Relaxed structures: W2TiMoSi4

In W2TiMoSi4, every W atom was replaced by V or Ru. Each began in the structure of W2TiMoSi4, and the atoms and the lattice relaxed within its symmetry.

W2TiMoSi4 (Pm), relaxed in PBEsol:
{"group": "Pm", "cell": {"a": 4.754, "b": 4.074, "c": 5.803, "beta": 90.85}, "sites": [["Mo", "1b", 0.1471, 0.5, 0.8193], ["Si", "1a", 0.1488, 0, 0.5561], ["Si", "1a", 0.341, 0, 0.035], ["Si", "1b", 0.6557, 0.5, 0.9565], ["Si", "1b", 0.8522, 0.5, 0.4517], ["Ti", "1b", 0.356, 0.5, 0.3245], ["W", "1a", 0.6473, 0, 0.6781], ["W", "1a", 0.852, 0, 0.1787]]}

V2TiMoSi4 (Pm), relaxed in PBEsol:
{"group": "Pm", "cell": {"a": 4.781, "b": 3.788, "c": 5.979, "beta": 90.53}, "sites": [["Mo", "1b", 0.1411, 0.5, 0.8221], ["Si", "1a", 0.143, 0, 0.5506], ["Si", "1a", 0.3534, 0, 0.0387], ["Si", "1b", 0.6543, 0.5, 0.9529], ["Si", "1b", 0.8505, 0.5, 0.4568], ["Ti", "1b", 0.3613, 0.5, 0.3249], ["V", "1a", 0.6352, 0, 0.6743], ["V", "1a", 0.8612, 0, 0.1796]]}

Ru2TiMoSi4 (Pm), relaxed in PBEsol:
{"group": "Pm", "cell": {"a": 4.663, "b": 3.973, "c": 5.844, "beta": 90.67}, "sites": [["Mo", "1b", 0.152, 0.5, 0.1864], ["Ru", "1a", 0.623, 0, 0.3315], ["Ru", "1a", 0.8748, 0, 0.8041], ["Si", "1a", 0.1355, 0, 0.4467], ["Si", "1a", 0.3591, 0, 0.9634], ["Si", "1b", 0.6646, 0.5, 0.0454], ["Si", "1b", 0.8374, 0.5, 0.5486], ["Ti", "1b", 0.3536, 0.5, 0.6738]]}
